Relaxed structures: LiAgC2

Biaxial strain was applied to LiAgC2 in the (0001) plane. Positive strain is tensile. The atoms and the rest of the lattice relaxed, so that the only stress is the imposed one.

LiAgC2 (P-6m2), relaxed in HSE06 (VASP):
{"group": "P-6m2", "cell": {"a": 3.829, "c": 5.331}, "sites": [["Ag", "1d", "1/3", "2/3", 0.5], ["C", "2h", "1/3", "2/3", 0.116], ["Li", "1a", 0, 0, 0]]}

LiAgC2 (P-6m2), relaxed in PBEsol (GPAW):
{"group": "P-6m2", "cell": {"a": 3.764, "c": 5.268}, "sites": [["Ag", "1d", "1/3", "2/3", 0.5], ["C", "2h", "1/3", "2/3", 0.1183], ["Li", "1a", 0, 0, 0]]}

LiAgC2 (P-6m2), relaxed in r2SCAN (VASP):
{"group": "P-6m2", "cell": {"a": 3.766, "c": 5.31}, "sites": [["Ag", "1d", "1/3", "2/3", 0.5], ["C", "2h", "1/3", "2/3", 0.1168], ["Li", "1a", 0, 0, 0]]}

LiAgC2 (P-6m2), -3% biaxial strain in the (0001) plane, relaxed in HSE06 (VASP):
{"group": "P-6m2", "cell": {"a": 3.715, "c": 5.333}, "sites": [["Ag", "1d", "1/3", "2/3", 0.5], ["C", "2h", "1/3", "2/3", 0.1159], ["Li", "1a", 0, 0, 0]]}

LiAgC2 (P-6m2), -3% biaxial strain in the (0001) plane, relaxed in PBEsol (GPAW):
{"group": "P-6m2", "cell": {"a": 3.652, "c": 5.27}, "sites": [["Ag", "1d", "1/3", "2/3", 0.5], ["C", "2h", "1/3", "2/3", 0.1182], ["Li", "1a", 0, 0, 0]]}

LiAgC2 (P-6m2), -3% biaxial strain in the (0001) plane, relaxed in r2SCAN (VASP):
{"group": "P-6m2", "cell": {"a": 3.653, "c": 5.313}, "sites": [["Ag", "1d", "1/3", "2/3", 0.5], ["C", "2h", "1/3", "2/3", 0.1167], ["Li", "1a", 0, 0, 0]]}

LiAgC2 (P-6m2), -1.5% biaxial strain in the (0001) plane, relaxed in HSE06 (VASP):
{"group": "P-6m2", "cell": {"a": 3.772, "c": 5.332}, "sites": [["Ag", "1d", "1/3", "2/3", 0.5], ["C", "2h", "1/3", "2/3", 0.1159], ["Li", "1a", 0, 0, 0]]}

LiAgC2 (P-6m2), -1.5% biaxial strain in the (0001) plane, relaxed in PBEsol (GPAW):
{"group": "P-6m2", "cell": {"a": 3.708, "c": 5.27}, "sites": [["Ag", "1d", "1/3", "2/3", 0.5], ["C", "2h", "1/3", "2/3", 0.1183], ["Li", "1a", 0, 0, 0]]}

LiAgC2 (P-6m2), -1.5% biaxial strain in the (0001) plane, relaxed in r2SCAN (VASP):
{"group": "P-6m2", "cell": {"a": 3.709, "c": 5.312}, "sites": [["Ag", "1d", "1/3", "2/3", 0.5], ["C", "2h", "1/3", "2/3", 0.1168], ["Li", "1a", 0, 0, 0]]}

LiAgC2 (P-6m2), +1.5% biaxial strain in the (0001) plane, relaxed in HSE06 (VASP):
{"group": "P-6m2", "cell": {"a": 3.887, "c": 5.33}, "sites": [["Ag", "1d", "1/3", "2/3", 0.5], ["C", "2h", "1/3", "2/3", 0.1161], ["Li", "1a", 0, 0, 0]]}

LiAgC2 (P-6m2), +1.5% biaxial strain in the (0001) plane, relaxed in PBEsol (GPAW):
{"group": "P-6m2", "cell": {"a": 3.821, "c": 5.267}, "sites": [["Ag", "1d", "1/3", "2/3", 0.5], ["C", "2h", "1/3", "2/3", 0.1184], ["Li", "1a", 0, 0, 0]]}

LiAgC2 (P-6m2), +1.5% biaxial strain in the (0001) plane, relaxed in r2SCAN (VASP):
{"group": "P-6m2", "cell": {"a": 3.822, "c": 5.309}, "sites": [["Ag", "1d", "1/3", "2/3", 0.5], ["C", "2h", "1/3", "2/3", 0.1169], ["Li", "1a", 0, 0, 0]]}

LiAgC2 (P-6m2), +3% biaxial strain in the (0001) plane, relaxed in HSE06 (VASP):
{"group": "P-6m2", "cell": {"a": 3.944, "c": 5.329}, "sites": [["Ag", "1d", "1/3", "2/3", 0.5], ["C", "2h", "1/3", "2/3", 0.1161], ["Li", "1a", 0, 0, 0]]}

LiAgC2 (P-6m2), +3% biaxial strain in the (0001) plane, relaxed in PBEsol (GPAW):
{"group": "P-6m2", "cell": {"a": 3.877, "c": 5.266}, "sites": [["Ag", "1d", "1/3", "2/3", 0.5], ["C", "2h", "1/3", "2/3", 0.1185], ["Li", "1a", 0, 0, 0]]}

LiAgC2 (P-6m2), +3% biaxial strain in the (0001) plane, relaxed in r2SCAN (VASP):
{"group": "P-6m2", "cell": {"a": 3.879, "c": 5.308}, "sites": [["Ag", "1d", "1/3", "2/3", 0.5], ["C", "2h", "1/3", "2/3", 0.117], ["Li", "1a", 0, 0, 0]]}

LiAgC2 (P-6m2), +3% biaxial strain in the (0001) plane, other dimensions held, relaxed in HSE06 (VASP):
{"group": "P-6m2", "cell": {"a": 3.944, "c": 5.331}, "sites": [["Ag", "1d", "1/3", "2/3", 0.5], ["C", "2h", "1/3", "2/3", 0.1161], ["Li", "1a", 0, 0, 0]]}

LiAgC2 (P-6m2), +3% biaxial strain in the (0001) plane, other dimensions held, relaxed in PBEsol (GPAW):
{"group": "P-6m2", "cell": {"a": 3.877, "c": 5.268}, "sites": [["Ag", "1d", "1/3", "2/3", 0.5], ["C", "2h", "1/3", "2/3", 0.1184], ["Li", "1a", 0, 0, 0]]}

LiAgC2 (P-6m2), +3% biaxial strain in the (0001) plane, other dimensions held, relaxed in r2SCAN (VASP):
{"group": "P-6m2", "cell": {"a": 3.879, "c": 5.31}, "sites": [["Ag", "1d", "1/3", "2/3", 0.5], ["C", "2h", "1/3", "2/3", 0.1169], ["Li", "1a", 0, 0, 0]]}
